Orthorhombic Y3TaO7 from first principles

Y3TaO7 was built from La3TaO7 (Cmmm) by replacing La by Y.

PBE: plane-wave DFT (VASP), gave the structure
HSE06@PBE: hybrid DFT (GPAW), at the PBE geometry
SevenNet-l3i5: machine-learned potential, relaxed for itself

Computing times, on virtual CPUs of a shared server
Method | k-points | One run
PBE (VASP) | 4×4×7 | not given
HSE06@PBE (GPAW) | 2×2×4 | 3.4 min on 2 CPUs
SevenNet-l3i5 | n/a | under 1 s on 1 CPU
One run is the wall time to compute the 11-atom cell from scratch, at fixed geometry with those k-points, plus any analysis of its bands, orbitals and charges, which differs between methods.

A machine-learned potential finds that this structure, once disturbed, distorts and gains at least 30 meV per atom.

data_Y3TaO7
_symmetry_space_group_name_H-M 'Cmmm'
_symmetry_Int_Tables_number 65
_cell_length_a 7.413
_cell_length_b 10.611
_cell_length_c 3.832
_cell_angle_alpha 90
_cell_angle_beta 90
_cell_angle_gamma 90
loop_
_atom_site_label
_atom_site_fract_x
_atom_site_fract_y
_atom_site_fract_z
O1 0 0.5 0.5
O2 0.3001 0.1278 0
O3 0 0.1336 0.5
Y1 0 0 0
Y2 0.25 0.25 0.5
Ta1 0 0.5 0

Ta has 6 O at 1.92 to 2.01 Å.

Property | Method and value
Band gap (eV) | PBE gives 3.37, HSE06@PBE gives 5.24
Formation energy (eV/atom) | PBE gives −3.393, SevenNet-l3i5 gives −3.352
Volume per atom (Å³) | PBE gives 13.70, SevenNet-l3i5 gives 13.83
Bulk modulus (GPa) | SevenNet-l3i5 gives 157
Harmonic-mean hole mass (m_e) | PBE gives 1.53

In PBE the gap is indirect; the valence edge is mainly O p; the conduction edge is mainly Ta d.

At 0 K, SevenNet-l3i5 finds it unstable, with imaginary vibration at the zone centre (down to 151i cm⁻¹).